Relaxed structures: HfNF

Films of HfNF with (001) faces were cut to different thicknesses. Each has the bulk's composition, and bare surfaces. Indices refer to the conventional cell of the ordered crystal (P-1). The in-plane lattice was held at the bulk's, and all atoms relaxed.

The (001) surface of HfNF (P-1), 5.3 Å film, relaxed in PBE (GPAW):
12
Lattice="5.5851 -0.0047 0 -0.5492 5.5915 0 0 0 17.7043" pbc="T T F"
F 4.28 1.571 6.658
N 1.332 4.251 6.69
Hf -0.003 3.113 7.468
Hf 2.592 5.509 7.548
F 1.333 1.469 8.052
N 4.169 4.371 8.101
N 2.907 0.026 9.603
F 0.158 2.933 9.653
Hf 1.494 1.289 10.236
Hf 3.935 4.48 10.156
N 0.158 0.15 11.014
F 2.796 2.826 11.046

The (001) surface of HfNF (P-1), 10.6 Å film, relaxed in PBE (GPAW):
24
Lattice="5.5851 -0.0047 0 -0.5492 5.5915 0 0 0 23.0044" pbc="T T F"
F 4.272 1.707 6.472
N 1.145 4.356 6.709
Hf 2.695 5.49 7.242
Hf -0.13 3.189 7.618
N 3.911 4.278 8.314
F 0.376 1.328 8.479
N 2.874 0.71 9.056
F 0.758 3.443 9.56
Hf 3.499 5.082 10.206
Hf 1.586 1.58 10.296
F 2.73 3.26 11.037
N 0.022 0.494 11.197
N 2.764 0.518 11.807
F 5.092 3.338 11.967
Hf 0.65 5.023 12.709
Hf 4.322 1.516 12.798
F 1.478 3.16 13.444
N 5.497 0.297 13.948
F 1.86 5.275 14.525
N 3.91 2.32 14.69
Hf 2.366 3.414 15.386
Hf 5.127 1.108 15.763
N 1.091 2.247 16.295
F 3.549 4.891 16.532

The (001) surface of HfNF (P-1), 15.9 Å film, relaxed in PBE (GPAW):
36
Lattice="5.5851 -0.0047 0 -0.5492 5.5915 0 0 0 28.3045" pbc="T T F"
F 4.158 1.736 6.708
N 1.025 4.335 6.812
Hf 2.512 5.508 7.421
Hf -0.237 3.221 7.824
N 3.779 4.293 8.48
F 5.323 1.415 8.995
N 2.379 0.476 9.233
F 1.109 3.322 9.573
Hf 2.944 4.725 10.342
Hf 1.148 1.28 10.606
F 2.799 2.743 11.268
N 5.096 0.04 11.45
F -0.13 2.768 11.75
N 2.253 0.146 12.007
Hf 3.915 1.284 12.695
Hf 0.034 4.658 13.099
F 1.679 3.286 13.64
N 4.343 3.013 14.078
N 4.772 0.194 14.227
F 1.302 5.518 14.664
Hf 2.948 4.146 15.205
Hf 5.201 1.924 15.61
N 1.277 3.067 16.298
F 3.661 0.444 16.554
N 4.02 3.168 16.854
F 0.732 0.469 17.036
Hf 2.383 1.932 17.698
Hf 0.038 4.079 17.962
F 1.873 5.482 18.732
N 1.152 2.736 19.071
F 3.793 1.793 19.309
N 4.788 4.506 19.824
Hf 3.218 5.583 20.481
Hf 0.47 3.296 20.884
N 1.957 4.469 21.493
F 4.958 1.472 21.597
